Trigonal GaGeO3 from first principles

The starting structure is a calculated one from the Alexandria database (agm002363913).

We optimised the atoms and lattice with plane-wave r2SCAN in our DFT code, keeping the symmetry. We then ran the hybrid HSE06 (VASP) on the result. For comparison we relaxed it with PBEsol (our DFT code) and the machine-learned potential SevenNet-0.

Computing times, on virtual CPUs of a shared AMD EPYC server
Method | k-points | One run
r2SCAN (our DFT code) | 6×6×5 | 23 s on 1 CPU
PBEsol (our DFT code) | 6×6×5 | 15 s on 1 CPU
r2SCAN (our DFT code, second run) | 6×6×5 | 18 s on 1 CPU
MVS (VASP) | 6×6×5 | not given
DD-PBE0 (VASP) | 4×4×3 | not given
HSE06 (VASP) | 4×4×3 | not given
HSE06+BSE (VASP) | 9×9×7 | not given
SevenNet-0 | n/a | under 1 s on 1 CPU
One run is the wall time to compute the 10-atom cell from scratch, at fixed geometry with those k-points, plus any analysis of its bands, orbitals and charges, which differs between methods. One run of DD-PBE0 (VASP) leaves out the run for its permittivity. The time of a method with +BSE in its name includes its semilocal bands and screening, but not the run whose gap it borrows.

The crystal is trigonal, P-31m (No. 162), with a = 4.956 Å, c = 5.845 Å. Its sites are O 6k (0, 0.3378, 0.187); Ga 2c (1/3, 2/3, 0); Ge 2e (0, 0, 0.293). Ga has 6 O at 1.97 Å; Ge has 3 O at 1.79 Å.

At 0 K, r2SCAN finds no imaginary vibration at the zone centre.

Property | r2SCAN | HSE06 | PBEsol | SevenNet-0
Band gap (eV) | 3.00 | 3.95 | 2.22 | n/a
Formation energy (eV/atom) | −1.818 | n/a | −1.710 | −1.632
Volume per atom (Å³) | 12.43 | n/a | 12.52 | 13.10
Mean static permittivity | 9.1 | n/a | 10.1 | n/a
Bulk modulus (GPa) | n/a | n/a | 126 | 106
Harmonic-mean electron mass (m_e) | 0.292 | n/a | 0.272 | n/a
Harmonic-mean hole mass (m_e) | 0.86 | n/a | 0.82 | n/a
Mean electronic permittivity | 3.71 | n/a | 4.10 | n/a
Shear modulus (GPa) | n/a | n/a | 58 | 40
Debye temperature from elasticity (K) | n/a | n/a | 485 | 407
Highest TO phonon at Γ (cm⁻¹) | 797 | n/a | 765 | 701

In r2SCAN the gap is indirect; the valence edge is mainly O p; the conduction edge is mainly Ge s, Ga s and O s. Excitons were added by the Bethe-Salpeter equation (HSE06+BSE, in VASP), on r2SCAN bands moved rigidly to the gap of HSE06. The equation's k-mesh and limited bands can put its refractive index 5% off, or 10% near the absorption edge. HSE06's gap is often 1 to 3 eV too narrow in a wide-gap crystal, and about 1 eV in a thin film, which puts the excitons too low by as much, and an index up to 15% too high. In HSE06+BSE, the mean refractive index at 589 nm is 1.97.